Relaxed structures: WTi3Si3Ge

The amount of Al in WTi3Si3Ge was varied, by putting it in place of one Si atom (next to 4 Ge, 2 Si, 4 Ti and 2 W) in cells of 32 and 16 atoms. In each cell the atoms and the lattice relaxed.

WTi3Si3Ge (Pm), relaxed in r2SCAN+rVV10:
{"group": "Pm", "cell": {"a": 4.879, "b": 3.008, "c": 8.139, "beta": 90.16}, "sites": [["Ge", "1a", 0.3787, 0, 0.7494], ["Si", "1a", 0.3632, 0, 0.2498], ["Si", "1b", 0.8701, 0.5, 0.7573], ["Si", "1b", 0.8815, 0.5, 0.2437], ["Ti", "1a", 0.0218, 0, 0.5004], ["Ti", "1b", 0.5242, 0.5, 0.0048], ["Ti", "1b", 0.5308, 0.5, 0.4944], ["W", "1a", 0.0237, 0, 0.0003]]}

Al substituting for Si (next to 4 Ge, 2 Si, 4 Ti and 2 W) in WTi3Si3Ge (Pm), 8.33% Al, relaxed in r2SCAN:
32
Lattice="4.89 6.0052 -0.0057 4.89 -6.0052 -0.0057 -4.8832 0 -8.2182" pbc="T T T"
W 0.143 -2.993 -8.153
W -4.747 -0.01 -8.147
Ti -2.333 1.501 -8.148
Ti 2.569 1.501 -8.119
Si 1.795 -2.92 -6.169
Si -0.646 -1.487 -6.222
Si 4.244 -1.516 -6.228
Si -3.095 -0.083 -6.163
Si 1.804 -0.069 -6.174
Si -0.53 1.501 -6.243
Si 4.362 1.501 -6.19
Si 1.804 3.072 -6.174
Ti 2.588 -4.504 -4.24
Ti 0.119 -0.023 -4.166
Ti 2.589 1.501 -4.185
Ti 0.119 3.025 -4.166
Ti 0.103 -2.998 -4.104
Ti 2.607 -1.515 -4.103
Ti 4.993 -0.005 -4.11
Ti 2.607 4.517 -4.103
Ge 1.853 -3.085 -2.063
Ge 1.8 0.027 -2.062
Ge 6.743 0.082 -2.069
Ge 1.8 2.976 -2.062
Al 4.266 -4.504 -2.027
Si 4.308 -1.574 -1.997
Si 4.208 1.501 -1.996
Si 4.308 4.577 -1.997
Ti 2.57 -1.513 -0.021
Ti 7.46 -1.489 -0.027
W 4.996 -0.003 -0.017
W 4.996 3.005 -0.017

Al substituting for Si (next to 4 Ge, 2 Si, 4 Ti and 2 W) in WTi3Si3Ge (Pm), 8.33% Al, relaxed in PBE:
32
Lattice="4.9876 5.8921 -0.0047 4.9876 -5.8921 -0.0047 -4.9825 0 -8.3143" pbc="T T T"
W 0.159 -2.942 -8.252
Ti -2.337 -1.488 -8.313
Ti 2.651 -1.458 -8.318
Ti -2.356 1.473 -8.269
W -4.828 -0.004 -8.248
Ti 2.636 1.473 -8.237
Si -0.67 -1.463 -6.279
Si 4.317 -1.483 -6.284
Si -0.609 1.473 -6.3
Si 4.37 1.473 -6.251
Si 1.822 -2.899 -6.239
Si -3.165 -0.047 -6.234
Si 1.826 -0.035 -6.243
Si 1.826 2.981 -6.243
Ti 2.655 -4.419 -4.262
Ti 0.13 -2.944 -4.158
Ti 2.679 -1.483 -4.172
Ti 0.149 -0.019 -4.214
Ti 5.118 -0.002 -4.162
Ti 2.662 1.473 -4.208
Ti 0.149 2.965 -4.214
Ti 2.679 4.429 -4.172
Al 4.333 -4.419 -2.063
Ge 1.87 -3 -2.089
Ge 1.826 0.003 -2.086
Ge 6.858 0.054 -2.093
Ge 1.826 2.943 -2.086
Si 4.361 -1.534 -2.031
Si 4.291 1.473 -2.031
Si 4.361 4.481 -2.031
W 5.115 -0.003 -0.009
W 5.115 2.949 -0.009

Al substituting for Si (next to 4 Ge, 2 Si, 4 Ti and 2 W) in WTi3Si3Ge (Pm), 8.33% Al, relaxed in r2SCAN+rVV10:
32
Lattice="4.8817 5.9682 -0.0053 4.8817 -5.9682 -0.0053 -4.8756 0 -8.2215" pbc="T T T"
W 0.144 -2.975 -8.157
W -4.738 -0.009 -8.151
Ti -2.326 1.492 -8.161
Ti 2.564 1.492 -8.131
Si 1.797 -2.91 -6.172
Si -0.648 -1.479 -6.219
Si 4.234 -1.505 -6.225
Si -3.085 -0.074 -6.167
Si 1.805 -0.061 -6.176
Si -0.547 1.492 -6.241
Si 4.333 1.492 -6.189
Si 1.805 3.045 -6.176
Ti 2.583 -4.476 -4.231
Ti 0.125 -0.022 -4.168
Ti 2.585 1.492 -4.177
Ti 0.125 3.006 -4.168
Ti 0.108 -2.98 -4.108
Ti 2.603 -1.505 -4.106
Ti 4.99 -0.004 -4.113
Ti 2.603 4.489 -4.106
Ge 1.846 -3.06 -2.063
Ge 1.795 0.021 -2.062
Ge 6.728 0.076 -2.069
Ge 1.795 2.963 -2.062
Al 4.258 -4.476 -2.031
Si 4.295 -1.562 -2.002
Si 4.204 1.492 -2.001
Si 4.295 4.546 -2.002
Ti 2.569 -1.504 -0.019
Ti 7.451 -1.48 -0.024
W 4.99 -0.003 -0.014
W 4.99 2.987 -0.014

Al substituting for Si (next to 4 Ge, 2 Si, 4 Ti and 2 W) in WTi3Si3Ge (Pm), 16.7% Al, relaxed in r2SCAN:
16
Lattice="-4.9661 -2.9025 0.0045 4.9661 -2.9025 -0.0045 -0.0047 2.9025 8.3764" pbc="T T T"
Ti -2.339 -4.354 0.047
Ti -2.334 -1.451 0.01
W -4.814 -2.908 0.062
W 0.153 -2.897 0.057
Si -0.677 -4.354 2.07
Si -3.14 -2.91 2.096
Si 1.826 -2.895 2.092
Si -0.672 -1.451 2.057
Ti 0.146 -2.917 4.135
Ti -2.323 -1.451 4.13
Ti 0.146 0.015 4.135
Ti 2.652 -1.451 4.179
Al -0.651 -1.451 6.302
Ge -3.152 -0.027 6.281
Ge 1.814 0.027 6.277
Si -0.629 1.451 6.34

Al substituting for Si (next to 4 Ge, 2 Si, 4 Ti and 2 W) in WTi3Si3Ge (Pm), 16.7% Al, relaxed in PBE:
16
Lattice="-5.0142 -2.9081 0.0045 5.0142 -2.9081 -0.0045 -0.0047 2.9081 8.412" pbc="T T T"
Ti -2.353 -1.454 0.015
Ti -2.358 -4.362 0.051
W -4.859 -2.913 0.062
W 0.156 -2.903 0.057
Si -0.683 -4.362 2.08
Si -3.175 -2.915 2.106
Si 1.839 -2.902 2.101
Si -0.68 -1.454 2.069
Ti -2.341 -1.454 4.144
Ti 0.15 -2.923 4.153
Ti 2.683 -1.454 4.19
Ti 0.15 0.015 4.153
Al -0.665 -1.454 6.327
Ge -3.182 -0.024 6.307
Ge 1.833 0.024 6.303
Si -0.641 1.454 6.366

Al substituting for Si (next to 4 Ge, 2 Si, 4 Ti and 2 W) in WTi3Si3Ge (Pm), 16.7% Al, relaxed in r2SCAN+rVV10:
16
Lattice="-4.9518 -2.8957 0.0043 4.9518 -2.8957 -0.0043 -0.0044 2.8957 8.3665" pbc="T T T"
Ti -2.332 -4.343 0.045
Ti -2.327 -1.448 0.009
W -4.8 -2.901 0.061
W 0.152 -2.89 0.056
Si -0.676 -4.343 2.069
Si -3.129 -2.903 2.094
Si 1.822 -2.888 2.089
Si -0.67 -1.448 2.056
Ti 0.146 -2.91 4.131
Ti -2.317 -1.448 4.126
Ti 0.146 0.015 4.131
Ti 2.642 -1.448 4.176
Al -0.648 -1.448 6.294
Ge -3.142 -0.026 6.274
Ge 1.81 0.026 6.27
Si -0.629 1.448 6.33
